MgZn5S2Se3Te (Pm)

MgZn5S2Se3Te was derived from Zn6S2Se3Te (Pm; itself made from Zn2SSe by substitution) by replacing 16.7% of the Zn by Mg in an ordered pattern.

r2SCAN: meta-GGA DFT (VASP), gave the structure
HSE06@PBE: hybrid DFT (GPAW), at the r2SCAN geometry
PBEsol: plane-wave DFT (VASP), relaxed for itself

Computing times, on virtual CPUs of a shared Intel Xeon server
Method | k-points | One run
r2SCAN (VASP) | 4×7×3 | not given
PBEsol (VASP) | 4×7×3 | not given
LAK (VASP) | 4×7×3 | not given
HSE06@PBE (GPAW) | 2×4×2 | 3.5 min on 4 CPUs
One run is the wall time to compute the 12-atom cell from scratch, at fixed geometry with those k-points, plus any analysis of its bands, orbitals and charges, which differs between methods.

Spin-orbit coupling is left out of the properties listed below, though the crystal holds Te. The formation energy's elemental references include the S8 molecule.

Property | r2SCAN | HSE06@PBE | PBEsol
Band gap (eV) | 1.37 | 1.72 | 0.77
Formation energy (eV/atom) | −0.901 | n/a | −0.717
Volume per atom (Å³) | 23.10 | n/a | 22.76
Harmonic-mean electron mass (m_e) | 0.158 | n/a | 0.120

In r2SCAN the gap is direct; the valence edge is mainly Te p; the conduction edge is mainly Zn s and Se s.

At 0 K, the machine-learned potential MACE-MPA-0 finds no imaginary vibration in a supercell of 24 atoms. Its r2SCAN energy of mixing from Zn6S2Se3Te and Mg6S2Se3Te in the Pm structure is +17 meV/atom.

data_MgZn5S2Se3Te
_symmetry_space_group_name_H-M 'Pm'
_symmetry_Int_Tables_number 6
_cell_length_a 6.95
_cell_length_b 4.033
_cell_length_c 9.891
_cell_angle_alpha 90
_cell_angle_beta 90
_cell_angle_gamma 90
loop_
_atom_site_label
_atom_site_fract_x
_atom_site_fract_y
_atom_site_fract_z
S1 0.5017 0.5 0.5117
S2 0.8282 0.5 0.8302
Mg1 0.5246 0.5 0.2658
Zn1 0.9864 0 0.2609
Zn2 0.8226 0.5 0.593
Zn3 0.3406 0 0.5793
Zn4 0.155 0.5 0.8986
Zn5 0.6755 0 0.9065
Se1 0.6719 0 0.1564
Se2 0.994 0 0.5091
Se3 0.3348 0 0.8258
Te1 0.1647 0.5 0.1627